Relaxed structures: Sr2TiSnO6

A uniaxial stress strained Sr2TiSnO6 along [110]. Positive strain is tensile. The atoms and the rest of the lattice relaxed, so that the only stress is the imposed one.

Sr2TiSnO6 (Fm-3m), -0.8% uniaxial strain along [110], relaxed in PBE (Quantum ESPRESSO):
{"group": "Immm", "cell": {"a": 5.643, "b": 5.702, "c": 8.059}, "sites": [["O", "4i", 0, 0, 0.2562], ["O", "8n", 0.244, 0.2432, 0.5], ["Sn", "2a", 0, 0, 0], ["Sr", "4j", 0, 0.5, 0.2493], ["Ti", "2c", 0, 0, 0.5]]}

Sr2TiSnO6 (Fm-3m), -1.6% uniaxial strain along [110], relaxed in PBE (Quantum ESPRESSO):
{"group": "Immm", "cell": {"a": 5.597, "b": 5.716, "c": 8.074}, "sites": [["O", "4i", 0, 0, 0.2561], ["O", "8n", 0.2444, 0.2427, 0.5], ["Sn", "2a", 0, 0, 0], ["Sr", "4j", 0, 0.5, 0.2485], ["Ti", "2c", 0, 0, 0.5]]}

Sr2TiSnO6 (Fm-3m), -2.4% uniaxial strain along [110], relaxed in PBE (Quantum ESPRESSO):
{"group": "Immm", "cell": {"a": 5.552, "b": 5.731, "c": 8.09}, "sites": [["O", "4i", 0, 0, 0.256], ["O", "8n", 0.2447, 0.2423, 0.5], ["Sn", "2a", 0, 0, 0], ["Sr", "4j", 0, 0.5, 0.2478], ["Ti", "2c", 0, 0, 0.5]]}

Sr2TiSnO6 (Fm-3m), -2.4% uniaxial strain along [110], other dimensions held, relaxed in PBE (Quantum ESPRESSO):
{"group": "Immm", "cell": {"a": 5.552, "b": 5.688, "c": 8.045}, "sites": [["O", "4i", 0, 0, 0.2561], ["O", "8n", 0.2445, 0.2427, 0.5], ["Sn", "2a", 0, 0, 0], ["Sr", "4j", 0, 0.5, 0.2485], ["Ti", "2c", 0, 0, 0.5]]}
